Crystal record: VW4Si10 (I4/mmm)

The starting structure is that of TaW4Si10 (I4/mmm), with Ta replaced by V.

Method
PBE: plane-wave DFT (VASP), gave the structure
PET-OMAD-S: machine-learned potential, relaxed for itself

Computing times, on virtual CPUs of a shared server
Method | k-points | One run
PBE (VASP) | 9×9×9 | 3.2 min on 8 CPUs
PET-OMAD-S | n/a | under 1 s on 1 CPU
One run is the wall time to compute the 15-atom cell from scratch, at fixed geometry with those k-points, plus any analysis of its bands, orbitals and charges, which differs between methods.

The density of states is a broadened average over interpolated bands, and can be 20% or more from the value at the Fermi level itself.

Structure
The crystal is tetragonal (I4/mmm). Its primitive cell in fractional coordinates:
a, b, c = 3.212, 3.212, 19.779 Å; α, β, γ = 94.66°, 85.34°, 90°
Si 0.5316 0.4684 0.9367
Si 0.1323 0.8677 0.7354
Si 0.7331 0.2669 0.5338
Si 0.3338 0.6662 0.3325
Si 0.9351 0.0649 0.1299
Si 0.0649 0.9351 0.8701
Si 0.6662 0.3338 0.6675
Si 0.2669 0.7331 0.4662
Si 0.8677 0.1323 0.2646
Si 0.4684 0.5316 0.0633
V 0 0 0
W 0.5996 0.4004 0.8008
W 0.1998 0.8002 0.6003
W 0.8002 0.1998 0.3997
W 0.4004 0.5996 0.1992

Stability
At 0 K, PET-OMAD-S finds no imaginary vibration in a supercell of 60 atoms.

Properties
Property | PBE | PET-OMAD-S
Formation energy (eV/atom) | −0.358 | −0.464
Volume per atom (Å³) | 13.51 | 13.21
Bulk modulus (GPa) | n/a | 206
Density of states within 0.4 eV of E_F (states/eV per atom) | 0.21 | n/a

It has no band gap in PBE, and the states at the Fermi level are mainly W d and V d.